Relaxed structures: CsPbBr3

Biaxial strain was applied to CsPbBr3 in the (001) plane. Positive strain is tensile. The atoms and the rest of the lattice relaxed, so that the only stress is the imposed one.

CsPbBr3 (Pm-3m), -0.75% biaxial strain in the (001) plane, relaxed in LDA (VASP):
{"group": "P4/mmm", "cell": {"a": 5.743, "c": 5.796}, "sites": [["Br", "1c", 0.5, 0.5, 0], ["Br", "2e", 0, 0.5, 0.5], ["Cs", "1a", 0, 0, 0], ["Pb", "1d", 0.5, 0.5, 0.5]]}

CsPbBr3 (Pm-3m), +0.75% biaxial strain in the (001) plane, relaxed in LDA (VASP):
{"group": "P4/mmm", "cell": {"a": 5.83, "c": 5.777}, "sites": [["Br", "1c", 0.5, 0.5, 0], ["Br", "2e", 0, 0.5, 0.5], ["Cs", "1a", 0, 0, 0], ["Pb", "1d", 0.5, 0.5, 0.5]]}

CsPbBr3 (Pm-3m), +1.5% biaxial strain in the (001) plane, relaxed in LDA (VASP):
{"group": "P4/mmm", "cell": {"a": 5.873, "c": 5.767}, "sites": [["Br", "1c", 0.5, 0.5, 0], ["Br", "2e", 0, 0.5, 0.5], ["Cs", "1a", 0, 0, 0], ["Pb", "1d", 0.5, 0.5, 0.5]]}

CsPbBr3 (Pm-3m), +1.5% biaxial strain in the (001) plane, other dimensions held, relaxed in LDA (VASP):
{"group": "P4/mmm", "cell": {"a": 5.873, "c": 5.786}, "sites": [["Br", "1c", 0.5, 0.5, 0], ["Br", "2e", 0, 0.5, 0.5], ["Cs", "1a", 0, 0, 0], ["Pb", "1d", 0.5, 0.5, 0.5]]}
